Relaxed structures: MnAl2TiO6

Biaxial strain was applied to MnAl2TiO6 in the (0001) plane. Positive strain is tensile. The atoms and the rest of the lattice relaxed, so that the only stress is the imposed one.

MnAl2TiO6 (R3), spin-polarized, not the ground state, relaxed in r2SCAN+rVV10:
{"group": "R3", "cell": {"a": 4.963, "c": 13.257}, "sites": [["Al", "3a", 0, 0, 0.4839], ["Al", "3a", 0, 0, 0.9839], ["Mn", "3a", 0, 0, 0.7649], ["O", "9b", 0.0299, 0.3433, 0.5569], ["O", "9b", 0.0681, 0.7146, 0.0522], ["Ti", "3a", 0, 0, 0.2772]]}

MnAl2TiO6 (R3), -1% biaxial strain in the (0001) plane, spin-polarized, not the ground state, relaxed in HSE06:
{"group": "R3", "cell": {"a": 4.919, "c": 13.388}, "sites": [["Al", "3a", 0, 0, 0.0168], ["Al", "3a", 0, 0, 0.5164], ["Mn", "3a", 0, 0, 0.2356], ["O", "9b", 0.0085, 0.3604, 0.7759], ["O", "9b", 0.0202, 0.6156, 0.2816], ["Ti", "3a", 0, 0, 0.7214]]}

MnAl2TiO6 (R3), -1% biaxial strain in the (0001) plane, spin-polarized, not the ground state, relaxed in PBEsol:
{"group": "R3", "cell": {"a": 4.911, "c": 13.39}, "sites": [["Al", "3a", 0, 0, 0.0165], ["Al", "3a", 0, 0, 0.5169], ["Mn", "3a", 0, 0, 0.2313], ["O", "9b", 0.0118, 0.3639, 0.7772], ["O", "9b", 0.02, 0.6246, 0.2814], ["Ti", "3a", 0, 0, 0.7221]]}

MnAl2TiO6 (R3), -1% biaxial strain in the (0001) plane, spin-polarized, not the ground state, relaxed in r2SCAN:
{"group": "R3", "cell": {"a": 4.922, "c": 13.391}, "sites": [["Al", "3a", 0, 0, 0.0165], ["Al", "3a", 0, 0, 0.5167], ["Mn", "3a", 0, 0, 0.2335], ["O", "9b", 0.0098, 0.3632, 0.7766], ["O", "9b", 0.0194, 0.6187, 0.2814], ["Ti", "3a", 0, 0, 0.7221]]}

MnAl2TiO6 (R3), -1% biaxial strain in the (0001) plane, spin-polarized, not the ground state, relaxed in r2SCAN+rVV10:
{"group": "R3", "cell": {"a": 4.913, "c": 13.352}, "sites": [["Al", "3a", 0, 0, 0.4833], ["Al", "3a", 0, 0, 0.9835], ["Mn", "3a", 0, 0, 0.7663], ["O", "9b", 0.0303, 0.3432, 0.5567], ["O", "9b", 0.0673, 0.7147, 0.0521], ["Ti", "3a", 0, 0, 0.2778]]}

MnAl2TiO6 (R3), -0.5% biaxial strain in the (0001) plane, spin-polarized, not the ground state, relaxed in HSE06:
{"group": "R3", "cell": {"a": 4.944, "c": 13.343}, "sites": [["Al", "3a", 0, 0, 0.0166], ["Al", "3a", 0, 0, 0.5161], ["Mn", "3a", 0, 0, 0.2362], ["O", "9b", 0.0085, 0.3602, 0.7758], ["O", "9b", 0.0206, 0.6158, 0.2816], ["Ti", "3a", 0, 0, 0.7216]]}

MnAl2TiO6 (R3), -0.5% biaxial strain in the (0001) plane, spin-polarized, not the ground state, relaxed in PBEsol:
{"group": "R3", "cell": {"a": 4.936, "c": 13.34}, "sites": [["Al", "3a", 0, 0, 0.4835], ["Al", "3a", 0, 0, 0.9837], ["Mn", "3a", 0, 0, 0.768], ["O", "9b", 0.0304, 0.3452, 0.5562], ["O", "9b", 0.0626, 0.7088, 0.052], ["Ti", "3a", 0, 0, 0.2776]]}

MnAl2TiO6 (R3), -0.5% biaxial strain in the (0001) plane, spin-polarized, not the ground state, relaxed in r2SCAN:
{"group": "R3", "cell": {"a": 4.946, "c": 13.344}, "sites": [["Al", "3a", 0, 0, 0.0163], ["Al", "3a", 0, 0, 0.5164], ["Mn", "3a", 0, 0, 0.2341], ["O", "9b", 0.0098, 0.363, 0.7765], ["O", "9b", 0.0199, 0.6187, 0.2813], ["Ti", "3a", 0, 0, 0.7224]]}

MnAl2TiO6 (R3), -0.5% biaxial strain in the (0001) plane, spin-polarized, not the ground state, relaxed in r2SCAN+rVV10:
{"group": "R3", "cell": {"a": 4.938, "c": 13.304}, "sites": [["Al", "3a", 0, 0, 0.0163], ["Al", "3a", 0, 0, 0.5164], ["Mn", "3a", 0, 0, 0.2343], ["O", "9b", 0.0099, 0.3635, 0.7765], ["O", "9b", 0.0197, 0.6186, 0.2812], ["Ti", "3a", 0, 0, 0.7225]]}

MnAl2TiO6 (R3), +0.5% biaxial strain in the (0001) plane, spin-polarized, not the ground state, relaxed in HSE06:
{"group": "R3", "cell": {"a": 4.994, "c": 13.254}, "sites": [["Al", "3a", 0, 0, 0.0161], ["Al", "3a", 0, 0, 0.5155], ["Mn", "3a", 0, 0, 0.2373], ["O", "9b", 0.0084, 0.3597, 0.7756], ["O", "9b", 0.0215, 0.6162, 0.2816], ["Ti", "3a", 0, 0, 0.7221]]}

MnAl2TiO6 (R3), +0.5% biaxial strain in the (0001) plane, spin-polarized, not the ground state, relaxed in PBEsol:
{"group": "R3", "cell": {"a": 4.985, "c": 13.242}, "sites": [["Al", "3a", 0, 0, 0.4841], ["Al", "3a", 0, 0, 0.9842], ["Mn", "3a", 0, 0, 0.7667], ["O", "9b", 0.0299, 0.3453, 0.5564], ["O", "9b", 0.0636, 0.7088, 0.0521], ["Ti", "3a", 0, 0, 0.277]]}

MnAl2TiO6 (R3), +0.5% biaxial strain in the (0001) plane, spin-polarized, not the ground state, relaxed in r2SCAN:
{"group": "R3", "cell": {"a": 4.996, "c": 13.253}, "sites": [["Al", "3a", 0, 0, 0.0158], ["Al", "3a", 0, 0, 0.5158], ["Mn", "3a", 0, 0, 0.2354], ["O", "9b", 0.0098, 0.3626, 0.7763], ["O", "9b", 0.0207, 0.6188, 0.2813], ["Ti", "3a", 0, 0, 0.7229]]}

MnAl2TiO6 (R3), +0.5% biaxial strain in the (0001) plane, spin-polarized, not the ground state, relaxed in r2SCAN+rVV10:
{"group": "R3", "cell": {"a": 4.988, "c": 13.21}, "sites": [["Al", "3a", 0, 0, 0.0158], ["Al", "3a", 0, 0, 0.5158], ["Mn", "3a", 0, 0, 0.2357], ["O", "9b", 0.01, 0.3631, 0.7763], ["O", "9b", 0.0206, 0.6187, 0.2811], ["Ti", "3a", 0, 0, 0.7231]]}

MnAl2TiO6 (R3), +1% biaxial strain in the (0001) plane, spin-polarized, not the ground state, relaxed in HSE06:
{"group": "R3", "cell": {"a": 5.019, "c": 13.211}, "sites": [["Al", "3a", 0, 0, 0.0159], ["Al", "3a", 0, 0, 0.5152], ["Mn", "3a", 0, 0, 0.2379], ["O", "9b", 0.0084, 0.3595, 0.7756], ["O", "9b", 0.022, 0.6164, 0.2815], ["Ti", "3a", 0, 0, 0.7223]]}

MnAl2TiO6 (R3), +1% biaxial strain in the (0001) plane, spin-polarized, not the ground state, relaxed in PBEsol:
{"group": "R3", "cell": {"a": 5.01, "c": 13.194}, "sites": [["Al", "3a", 0, 0, 0.0156], ["Al", "3a", 0, 0, 0.5156], ["Mn", "3a", 0, 0, 0.2339], ["O", "9b", 0.012, 0.363, 0.7768], ["O", "9b", 0.0218, 0.6245, 0.2812], ["Ti", "3a", 0, 0, 0.7233]]}

MnAl2TiO6 (R3), +1% biaxial strain in the (0001) plane, spin-polarized, not the ground state, relaxed in r2SCAN:
{"group": "R3", "cell": {"a": 5.021, "c": 13.208}, "sites": [["Al", "3a", 0, 0, 0.0156], ["Al", "3a", 0, 0, 0.5156], ["Mn", "3a", 0, 0, 0.236], ["O", "9b", 0.0098, 0.3623, 0.7762], ["O", "9b", 0.0212, 0.6189, 0.2812], ["Ti", "3a", 0, 0, 0.7232]]}

MnAl2TiO6 (R3), +1% biaxial strain in the (0001) plane, spin-polarized, not the ground state, relaxed in r2SCAN+rVV10:
{"group": "R3", "cell": {"a": 5.013, "c": 13.164}, "sites": [["Al", "3a", 0, 0, 0.4845], ["Al", "3a", 0, 0, 0.9844], ["Mn", "3a", 0, 0, 0.7637], ["O", "9b", 0.0295, 0.3433, 0.5571], ["O", "9b", 0.0689, 0.7145, 0.0523], ["Ti", "3a", 0, 0, 0.2766]]}

MnAl2TiO6 (R3), +1% biaxial strain in the (0001) plane, other dimensions held, spin-polarized, not the ground state, relaxed in HSE06:
{"group": "R3", "cell": {"a": 5.019, "c": 13.298}, "sites": [["Al", "3a", 0, 0, 0.0159], ["Al", "3a", 0, 0, 0.5154], ["Mn", "3a", 0, 0, 0.2372], ["O", "9b", 0.0083, 0.3589, 0.7756], ["O", "9b", 0.022, 0.6165, 0.2817], ["Ti", "3a", 0, 0, 0.7219]]}

MnAl2TiO6 (R3), +1% biaxial strain in the (0001) plane, other dimensions held, spin-polarized, not the ground state, relaxed in PBEsol:
{"group": "R3", "cell": {"a": 5.01, "c": 13.291}, "sites": [["Al", "3a", 0, 0, 0.0156], ["Al", "3a", 0, 0, 0.5159], ["Mn", "3a", 0, 0, 0.2333], ["O", "9b", 0.0118, 0.3624, 0.7769], ["O", "9b", 0.0218, 0.6246, 0.2814], ["Ti", "3a", 0, 0, 0.7229]]}

MnAl2TiO6 (R3), +1% biaxial strain in the (0001) plane, other dimensions held, spin-polarized, not the ground state, relaxed in r2SCAN:
{"group": "R3", "cell": {"a": 5.021, "c": 13.298}, "sites": [["Al", "3a", 0, 0, 0.0156], ["Al", "3a", 0, 0, 0.5158], ["Mn", "3a", 0, 0, 0.2353], ["O", "9b", 0.0097, 0.3617, 0.7763], ["O", "9b", 0.0212, 0.619, 0.2814], ["Ti", "3a", 0, 0, 0.7228]]}

MnAl2TiO6 (R3), +1% biaxial strain in the (0001) plane, other dimensions held, spin-polarized, not the ground state, relaxed in r2SCAN+rVV10:
{"group": "R3", "cell": {"a": 5.013, "c": 13.256}, "sites": [["Al", "3a", 0, 0, 0.4843], ["Al", "3a", 0, 0, 0.9844], ["Mn", "3a", 0, 0, 0.7644], ["O", "9b", 0.0289, 0.3432, 0.5571], ["O", "9b", 0.0687, 0.7144, 0.0521], ["Ti", "3a", 0, 0, 0.277]]}
